Relaxed structures: Tl2SnO3

One point defect at a time was put into Tl2SnO3: Tl vacancy (4-fold site); Li interstitial. The perfect cell has 48 atoms. Its lattice was held, and the atoms relaxed.

Tl2SnO3 (Pnma), relaxed in r2SCAN:
{"group": "Pnma", "cell": {"a": 10.265, "b": 3.247, "c": 12.611}, "sites": [["O", "4c", 0.0489, 0.75, 0.3116], ["O", "4c", 0.1055, 0.25, 0.5122], ["O", "4c", 0.2046, 0.75, 0.6919], ["Sn", "4c", 0.0348, 0.75, 0.6102], ["Tl", "4c", 0.1416, 0.75, 0.1063], ["Tl", "4c", 0.2027, 0.25, 0.8468]]}

Tl2SnO3 (Pnma), relaxed in PBEsol:
{"group": "Pnma", "cell": {"a": 10.193, "b": 3.245, "c": 12.425}, "sites": [["O", "4c", 0.0442, 0.75, 0.3078], ["O", "4c", 0.1077, 0.25, 0.5099], ["O", "4c", 0.2121, 0.75, 0.6917], ["Sn", "4c", 0.039, 0.75, 0.611], ["Tl", "4c", 0.1347, 0.75, 0.1039], ["Tl", "4c", 0.2069, 0.25, 0.8481]]}

Tl2SnO3 (Pnma), relaxed in r2SCAN+rVV10:
{"group": "Pnma", "cell": {"a": 10.183, "b": 3.233, "c": 12.381}, "sites": [["O", "4c", 0.0428, 0.25, 0.3082], ["O", "4c", 0.107, 0.75, 0.5093], ["O", "4c", 0.2125, 0.25, 0.6912], ["Sn", "4c", 0.0402, 0.25, 0.6108], ["Tl", "4c", 0.1325, 0.25, 0.105], ["Tl", "4c", 0.208, 0.75, 0.8494]]}

A neutral Tl vacancy (4-fold site) in Tl2SnO3 (Pnma), 48-atom cell, relaxed in r2SCAN:
47
Lattice="0 -6.4932 0 10.2649 0 0 0 3.2466 12.6109" pbc="T T T"
O 6.179 -4.061 0.213
O 6.179 -0.809 0.213
Tl 8.759 -4.05 1.37
Tl 8.759 -0.82 1.37
Sn 5.469 -5.682 1.458
Sn 5.47 -2.435 1.453
Tl 2.046 -4.056 1.877
Tl 2.046 -0.814 1.877
O 4.589 -4.059 2.415
O 4.589 -0.811 2.415
O 7.215 -5.682 2.473
O 7.206 -2.435 2.484
O 2.107 -2.435 3.82
O 2.107 0.812 3.829
O 9.765 -4.058 3.923
O 9.765 -0.812 3.923
Tl 7.249 -4.07 4.482
Tl 7.249 -0.8 4.482
Tl 3.687 -4.058 4.922
Sn 0.387 -2.435 4.883
Tl 3.687 -0.812 4.922
Sn 0.392 0.812 4.891
O 1.137 -4.045 6.106
O 1.137 -0.825 6.106
O 9.255 0.812 6.449
O 9.225 -2.435 6.455
Sn 9.976 -4.063 7.66
Tl 6.654 -2.435 7.692
Sn 9.976 -0.807 7.66
Tl 3.087 -2.435 8.204
Tl 3.398 0.812 8.318
O 0.617 -2.435 8.621
O 0.592 0.812 8.633
O 8.279 -3.976 8.768
O 8.279 -0.894 8.768
O 3.004 -0.806 10.225
Tl 7.888 0.812 10.18
O 3.004 2.43 10.225
O 5.611 -2.435 10.33
O 5.535 0.812 10.263
Tl 8.17 -2.435 10.772
Tl 1.266 0.812 11.059
Tl 1.398 -2.435 11.184
Sn 4.718 -0.822 11.309
Sn 4.718 2.445 11.309
O 3.997 -2.435 12.531
O 4.021 0.812 12.523

A neutral Tl vacancy (4-fold site) in Tl2SnO3 (Pnma), 48-atom cell, relaxed in PBEsol:
47
Lattice="0 -6.4902 0 10.1933 0 0 0 3.2451 12.4247" pbc="T T T"
O 6.159 -4.057 0.179
O 6.159 -0.811 0.179
Tl 8.766 -4.047 1.307
Tl 8.766 -0.821 1.307
Sn 5.473 -5.679 1.438
Sn 5.472 -2.434 1.437
Tl 2.074 -4.055 1.843
Tl 2.074 -0.813 1.843
O 7.243 -5.679 2.422
O 4.604 -4.058 2.423
O 7.231 -2.434 2.44
O 4.604 -0.809 2.423
O 9.744 -4.056 3.816
O 2.17 -2.434 3.772
O 9.744 -0.811 3.816
O 2.169 0.811 3.778
Tl 7.236 -4.069 4.413
Tl 7.236 -0.799 4.413
Sn 0.423 -2.434 4.801
Sn 0.426 0.811 4.81
Tl 3.724 -4.056 4.889
Tl 3.724 -0.812 4.889
O 1.15 -4.045 6.044
O 1.15 -0.822 6.044
O 9.137 -2.434 6.328
O 9.161 0.811 6.325
Tl 6.541 -2.434 7.549
Sn 9.862 -4.059 7.56
Sn 9.862 -0.808 7.56
Tl 3.048 -2.434 8.089
Tl 3.233 0.811 8.162
O 0.574 -2.434 8.535
O 8.145 -3.971 8.634
O 8.145 -0.897 8.634
O 0.541 0.811 8.55
O 5.525 -2.434 10.122
O 2.903 -0.81 10.081
O 5.445 0.811 10.063
Tl 7.806 0.811 10.079
O 2.903 2.432 10.081
Tl 8.081 -2.434 10.61
Tl 1.315 -2.434 11.044
Tl 1.21 0.811 10.976
Sn 4.648 -0.818 11.123
Sn 4.648 2.441 11.123
O 3.95 -2.434 12.369
O 3.964 0.811 12.367

A neutral Li interstitial in Tl2SnO3 (Pnma), 48-atom cell, relaxed in r2SCAN:
49
Lattice="0 -6.4932 0 10.2649 0 0 0 3.2466 12.6109" pbc="T T T"
O 6.269 -4.091 0.154
O 6.242 -0.845 0.168
Tl 8.874 -4.091 0.465
Sn 5.547 -5.712 1.416
Sn 5.547 -2.471 1.416
Tl 8.852 -0.845 1.404
Tl 2.04 -4.091 1.897
Tl 2.131 -0.845 1.899
O 7.297 -5.702 2.414
O 4.633 -4.091 2.353
O 7.297 -2.481 2.414
O 4.688 -0.845 2.407
Li 8.111 -4.091 2.932
O 9.723 -4.091 3.904
O 2.086 -2.475 3.852
O 9.743 -0.845 3.891
O 2.086 0.786 3.852
Tl 7.133 -0.845 4.292
Tl 3.715 -4.091 4.839
Sn 0.337 -2.471 4.866
Sn 0.337 0.781 4.866
Tl 3.66 -0.845 4.965
Tl 7.209 -4.091 5.352
O 1.048 -4.091 6.12
O 1.008 -0.845 6.125
O 9.117 -2.5 6.39
O 9.117 0.811 6.39
Sn 9.799 -0.845 7.629
Sn 9.871 -4.091 7.658
Tl 6.233 -2.412 7.844
Tl 6.233 0.722 7.844
Tl 2.931 -2.469 8.187
Tl 2.931 0.78 8.187
O 0.414 -2.453 8.641
O 0.414 0.764 8.641
O 8.12 -4.091 8.699
O 8.094 -0.845 8.708
O 3.053 -0.845 10.21
O 3.054 2.402 10.218
O 5.668 -2.47 10.259
O 5.668 0.78 10.259
Tl 8.273 -2.512 10.513
Tl 8.273 0.822 10.513
Sn 4.793 -0.845 11.244
Tl 1.514 -2.472 11.289
Tl 1.514 0.783 11.289
Sn 4.795 2.402 11.254
O 4.089 -2.461 12.476
O 4.089 0.771 12.476

A neutral Li interstitial in Tl2SnO3 (Pnma), 48-atom cell, relaxed in PBEsol:
49
Lattice="0 -6.4902 0 10.1933 0 0 0 3.2451 12.4247" pbc="T T T"
O 6.237 -4.089 0.132
O 6.214 -0.844 0.14
Tl 8.961 -4.089 0.405
Tl 8.82 -0.844 1.346
Sn 5.541 -5.707 1.407
Sn 5.541 -2.472 1.407
Tl 2.136 -0.844 1.848
Tl 2.073 -4.089 1.856
O 7.303 -5.708 2.39
O 4.631 -4.089 2.368
O 7.303 -2.471 2.39
O 4.68 -0.844 2.409
Li 8.12 -4.089 2.843
O 9.717 -4.089 3.81
O 2.142 -2.472 3.8
O 9.716 -0.844 3.803
O 2.142 0.783 3.8
Tl 7.138 -0.844 4.257
Tl 3.721 -4.089 4.814
Sn 0.375 -2.47 4.796
Sn 0.375 0.781 4.796
Tl 3.711 -0.844 4.893
Tl 7.141 -4.089 5.223
O 1.073 -4.089 6.069
O 1.031 -0.844 6.073
O 9.043 -2.498 6.288
O 9.043 0.809 6.288
Sn 9.706 -0.844 7.545
Sn 9.772 -4.089 7.571
Tl 6.16 -2.409 7.67
Tl 6.16 0.72 7.67
Tl 2.893 -2.465 8.042
Tl 2.893 0.777 8.042
O 7.989 -4.089 8.572
O 0.385 -2.454 8.574
O 7.97 -0.844 8.586
O 0.385 0.765 8.574
O 5.58 -2.47 10.07
O 2.958 -0.844 10.055
O 5.58 0.781 10.07
O 2.953 2.401 10.057
Tl 8.13 -2.515 10.391
Tl 8.13 0.826 10.391
Tl 1.429 -2.474 11.122
Sn 4.712 -0.844 11.074
Tl 1.429 0.785 11.122
Sn 4.709 2.401 11.081
O 4.025 -2.462 12.319
O 4.025 0.773 12.319

A neutral Li interstitial in Tl2SnO3 (Pnma), 48-atom cell, relaxed in r2SCAN+rVV10:
49
Lattice="0 -6.4669 0 10.1825 0 0 0 3.2335 12.3811" pbc="T T T"
O 6.223 -4.075 0.128
O 6.202 -0.841 0.136
Tl 8.965 -4.075 0.45
Sn 5.54 -5.687 1.401
Sn 5.54 -2.463 1.401
Tl 8.831 -0.841 1.353
Tl 2.071 -4.075 1.838
Tl 2.137 -0.841 1.824
O 7.294 -5.685 2.379
O 4.638 -4.075 2.356
O 7.294 -2.465 2.379
O 4.686 -0.841 2.394
Li 8.111 -4.075 2.849
O 9.712 -4.075 3.795
O 2.131 -2.463 3.788
O 9.707 -0.841 3.797
O 2.131 0.781 3.788
Tl 7.133 -0.841 4.261
Tl 3.721 -4.075 4.793
Sn 0.374 -2.461 4.78
Sn 0.374 0.778 4.78
Tl 3.716 -0.841 4.867
Tl 7.104 -4.075 5.184
O 1.059 -4.075 6.05
O 1.023 -0.841 6.052
O 9.038 -2.486 6.267
O 9.038 0.804 6.267
Sn 9.754 -4.075 7.545
Sn 9.696 -0.841 7.519
Tl 6.161 -2.399 7.645
Tl 6.161 0.716 7.645
Tl 2.894 -2.458 7.994
Tl 2.894 0.775 7.994
O 7.989 -4.075 8.55
O 0.384 -2.446 8.537
O 0.384 0.763 8.537
O 7.974 -0.841 8.563
O 5.564 -2.461 10.039
O 2.961 -0.841 10.017
O 5.564 0.778 10.039
O 2.958 2.392 10.022
Tl 8.111 -2.505 10.379
Tl 8.111 0.822 10.379
Sn 4.701 -0.841 11.038
Sn 4.7 2.392 11.045
Tl 1.409 -2.466 11.056
Tl 1.409 0.783 11.056
O 4.029 -2.454 12.281
O 4.029 0.771 12.281
